Relaxed structures: In3Al3P2As4

The amount of S in In3Al3P2As4 was varied, by putting it in place of one As atom in cells of 48, 24 and 12 atoms. In each cell the atoms and the lattice relaxed.

In3Al3P2As4 (C222), relaxed in r2SCAN+D3(BJ)-ATM:
{"group": "C222", "cell": {"a": 5.801, "b": 17.337, "c": 5.801}, "sites": [["Al", "2a", 0, 0, 0], ["Al", "4h", 0, 0.1696, 0.5], ["As", "8l", 0.2264, 0.0853, 0.2467], ["In", "2c", 0, 0.5, 0.5], ["In", "4g", 0, 0.3285, 0], ["P", "4k", 0.25, 0.25, 0.721]]}

S substituting for As in In3Al3P2As4 (C222), 6.25% S, relaxed in r2SCAN:
48
Lattice="2.9107 -8.6957 5.8486 2.9054 8.6642 5.804 -11.6649 0.0035 0.0163" pbc="T T T"
Al 0.001 0.03 0.033
As -7.161 -1.49 1.432
As -1.304 -1.474 1.445
As -4.513 1.479 1.436
S -10.377 1.487 1.458
Al -5.838 -2.953 2.932
Al -0.006 -2.963 2.918
In -2.932 -0.016 2.916
Al -5.834 2.939 2.909
Al -0.008 2.917 2.892
In -8.722 -0.056 2.97
P -7.308 -4.344 4.223
P -1.468 -4.345 4.212
P -4.376 4.33 4.185
P 1.459 4.309 4.159
As -4.523 -1.489 4.402
As 1.299 -1.487 4.395
As -7.168 1.493 4.395
As -1.307 1.458 4.37
In -5.816 -5.675 5.827
In -0.021 -5.713 5.835
In -2.936 -2.996 5.839
In 2.907 -2.983 5.838
Al -5.85 -0.011 5.829
Al -0.013 -0.011 5.845
In -2.913 2.969 5.807
In 2.884 2.958 5.83
In -5.852 5.665 5.813
In -0.002 5.679 5.8
Al -2.924 8.662 5.81
As -4.513 1.468 7.249
As -7.159 -1.484 7.286
As -1.324 -1.514 7.274
As 1.307 1.46 7.288
P -1.465 4.33 7.447
P 1.466 -4.377 7.458
P -4.397 -4.348 7.501
P -7.302 4.315 7.459
In -2.938 -0.032 8.732
Al -5.842 2.915 8.735
Al -0.03 2.928 8.748
Al 0.002 -2.979 8.753
Al -5.852 -2.938 8.781
In 2.914 -0.021 8.762
As 1.315 -1.508 10.225
As -1.347 1.439 10.226
As 4.522 1.468 10.234
As -4.518 -1.474 10.267

S substituting for As in In3Al3P2As4 (C222), 6.25% S, relaxed in PBEsol:
48
Lattice="2.9003 -8.6832 5.8315 2.8955 8.6516 5.7866 -11.6209 0.0032 0.0147" pbc="T T T"
Al 0.007 0.035 0.038
As -7.14 -1.491 1.429
As -1.303 -1.473 1.441
As -4.49 1.478 1.432
S -10.319 1.486 1.454
Al -5.818 -2.953 2.923
Al -0.007 -2.963 2.908
In -2.921 -0.017 2.907
Al -5.813 2.936 2.899
Al -0.001 2.913 2.879
In -8.693 -0.053 2.958
P -7.283 -4.339 4.217
P -1.464 -4.339 4.206
P -4.358 4.323 4.176
P 1.454 4.303 4.155
As -4.502 -1.489 4.386
As 1.294 -1.485 4.38
As -7.148 1.493 4.38
As -1.304 1.456 4.353
In -5.796 -5.666 5.812
In -0.02 -5.701 5.817
In -2.929 -2.996 5.822
In 2.896 -2.976 5.819
Al -5.829 -0.01 5.808
Al -0.014 -0.011 5.831
In -2.897 2.969 5.785
In 2.87 2.957 5.816
In -5.83 5.653 5.793
In -0.001 5.671 5.781
Al -2.913 8.648 5.793
As -4.487 1.468 7.222
As -7.134 -1.482 7.265
As -1.323 -1.517 7.253
As 1.307 1.458 7.273
P 1.465 -4.371 7.426
P -7.273 4.307 7.429
P -1.457 4.326 7.416
P -4.382 -4.342 7.475
Al 0.006 -2.981 8.725
In -2.927 -0.033 8.702
In 2.906 -0.021 8.74
Al -5.817 2.911 8.705
Al -0.033 2.926 8.724
Al -5.831 -2.934 8.757
As -4.494 -1.472 10.234
As 1.314 -1.507 10.192
As -1.348 1.436 10.195
As 4.505 1.468 10.204

S substituting for As in In3Al3P2As4 (C222), 6.25% S, relaxed in r2SCAN+D3(BJ)-ATM:
48
Lattice="2.8999 -8.6636 5.8254 2.8932 8.6333 5.7833 -11.6211 0.0045 0.0174" pbc="T T T"
Al 0.003 0.031 0.034
As -7.134 -1.484 1.427
As -1.3 -1.468 1.439
As -4.496 1.475 1.431
S -10.336 1.483 1.455
Al -0.007 -2.951 2.907
Al -5.817 -2.941 2.92
In -2.922 -0.016 2.906
Al -5.813 2.928 2.899
Al -0.007 2.906 2.88
In -8.692 -0.054 2.957
P 1.453 4.294 4.143
P -7.281 -4.327 4.207
P -1.463 -4.328 4.195
P -4.359 4.315 4.169
As -4.506 -1.483 4.386
As 1.293 -1.481 4.379
As -7.144 1.489 4.379
As -1.302 1.454 4.354
In -5.797 -5.652 5.807
In -0.021 -5.69 5.812
In -2.926 -2.988 5.818
In 2.896 -2.973 5.815
Al -5.829 -0.009 5.807
Al -0.014 -0.01 5.824
In 2.871 2.95 5.809
In -2.901 2.961 5.785
In -5.83 5.642 5.792
In -0.002 5.657 5.78
Al -2.915 8.632 5.789
As -1.32 -1.508 7.246
As -4.497 1.465 7.221
As -7.132 -1.476 7.259
As 1.301 1.456 7.263
P 1.46 -4.361 7.43
P -7.276 4.301 7.434
P -1.46 4.316 7.421
P -4.381 -4.331 7.475
Al 0.003 -2.966 8.719
Al -5.83 -2.924 8.749
In -2.928 -0.03 8.698
In 2.903 -0.02 8.73
Al -5.82 2.905 8.703
Al -0.032 2.916 8.717
As -4.501 -1.466 10.23
As 1.309 -1.501 10.187
As -1.346 1.436 10.19
As 4.506 1.464 10.198

S substituting for As in In3Al3P2As4 (C222), 12.5% S, relaxed in r2SCAN:
24
Lattice="5.836 0.0156 -5.8064 -5.8878 0.0209 -5.8584 -2.935 8.6157 -0.0405" pbc="T T T"
Al -0.069 0.071 -11.624
P -1.503 4.318 -10.061
Al -0.066 2.912 -8.787
Al -2.958 5.711 -8.774
P -4.44 4.341 -7.496
P 1.427 4.282 -7.516
As -1.362 1.451 -7.3
As -1.629 7.167 -7.317
In -2.929 3.021 -5.882
In -5.895 5.689 -5.867
In -0.028 5.66 -5.884
Al -2.955 8.625 -5.876
In 2.889 2.987 -5.833
S -4.638 1.496 -4.439
As 1.311 1.473 -4.399
As 1.593 7.136 -4.411
As -4.28 7.162 -4.434
P -1.473 4.324 -4.195
In -0.04 8.597 -2.957
In -2.906 0.054 -2.888
Al 0.004 2.942 -2.925
Al -2.957 5.716 -2.934
As -1.286 1.507 -1.406
As -1.625 7.166 -1.426

S substituting for As in In3Al3P2As4 (C222), 12.5% S, relaxed in PBEsol:
24
Lattice="5.819 0.0173 -5.7895 -5.8627 0.0167 -5.8334 -2.9201 8.6018 -0.0366" pbc="T T T"
Al -0.055 0.072 -11.577
P -1.486 4.305 -10.029
Al -0.049 2.901 -8.756
In 2.923 0.058 -8.658
Al -2.939 5.691 -8.739
P -4.421 4.331 -7.455
P 1.431 4.276 -7.483
As -1.358 1.446 -7.278
As -1.619 7.157 -7.288
In -2.908 3.017 -5.863
In -0.021 5.65 -5.87
In 2.88 2.988 -5.809
In -5.872 5.673 -5.839
Al -2.94 8.616 -5.848
S -4.581 1.487 -4.413
As 1.313 1.473 -4.38
As 1.591 7.12 -4.398
As -4.268 7.152 -4.415
P -1.466 4.325 -4.191
Al 0.001 2.943 -2.917
Al -2.944 5.709 -2.918
In -0.033 8.576 -2.947
As -1.292 1.508 -1.404
As -1.612 7.155 -1.419

S substituting for As in In3Al3P2As4 (C222), 12.5% S, relaxed in r2SCAN+D3(BJ)-ATM:
24
Lattice="5.813 0.0162 -5.7829 -5.8695 0.0198 -5.8396 -2.9234 8.5756 -0.0413" pbc="T T T"
Al -0.074 0.068 -11.58
P -1.499 4.295 -10.023
Al -0.069 2.895 -8.755
Al -2.948 5.683 -8.743
P -4.425 4.318 -7.469
P 1.418 4.261 -7.49
As -1.362 1.443 -7.274
As -1.624 7.137 -7.294
In -2.919 3.007 -5.861
In -0.031 5.632 -5.866
Al -2.947 8.586 -5.856
In 2.877 2.98 -5.81
In -5.877 5.661 -5.848
S -4.619 1.484 -4.425
As 1.304 1.467 -4.384
As -4.269 7.13 -4.419
As 1.585 7.098 -4.395
P -1.471 4.304 -4.18
In -2.895 0.06 -2.877
Al 0.003 2.928 -2.914
Al -2.95 5.692 -2.924
In -0.041 8.557 -2.947
As -1.28 1.501 -1.399
As -1.62 7.132 -1.422

S substituting for As in In3Al3P2As4 (C222), 25% S, relaxed in r2SCAN:
12
Lattice="5.8984 -0.0655 0.0297 0.0298 -0.0344 5.7828 3.0469 -8.6397 0.0665" pbc="T T T"
Al 3.042 -8.607 0.102
S 4.271 -7.137 1.461
As 4.637 -1.571 1.464
P 1.543 -4.349 1.696
Al 2.998 -5.768 2.911
In 2.985 -0.066 2.865
Al 5.967 -3.001 2.972
P 4.477 -4.416 4.183
As 1.391 -1.472 4.421
As 7.636 -7.273 4.469
In 6.015 -5.693 5.801
In 3.007 -3.036 5.791

S substituting for As in In3Al3P2As4 (C222), 25% S, relaxed in PBEsol:
12
Lattice="5.8419 -0.0335 0.0095 0.0095 -0.0449 5.783 2.9709 -8.6227 0.072" pbc="T T T"
Al 2.967 -8.576 0.121
As 4.557 -1.525 1.438
S 4.244 -7.14 1.479
P 1.504 -4.334 1.679
Al 2.941 -5.76 2.902
Al 5.871 -2.971 2.948
In 2.927 -0.08 2.895
P 4.4 -4.39 4.169
As 7.507 -7.226 4.435
As 1.339 -1.481 4.425
In 5.901 -5.669 5.791
In 2.939 -3.044 5.786

S substituting for As in In3Al3P2As4 (C222), 25% S, relaxed in r2SCAN+D3(BJ)-ATM:
12
Lattice="5.8871 -0.0851 0.0301 0.0306 -0.0311 5.7357 3.0701 -8.6226 0.0614" pbc="T T T"
Al 3.064 -8.592 0.096
S 4.281 -7.123 1.452
As 4.642 -1.594 1.457
P 1.552 -4.337 1.683
In 2.987 -0.069 2.813
Al 3.003 -5.758 2.885
Al 5.973 -3.011 2.952
P 4.484 -4.42 4.155
As 7.636 -7.278 4.439
As 1.402 -1.456 4.382
In 3.011 -3.03 5.734
In 6.021 -5.696 5.753
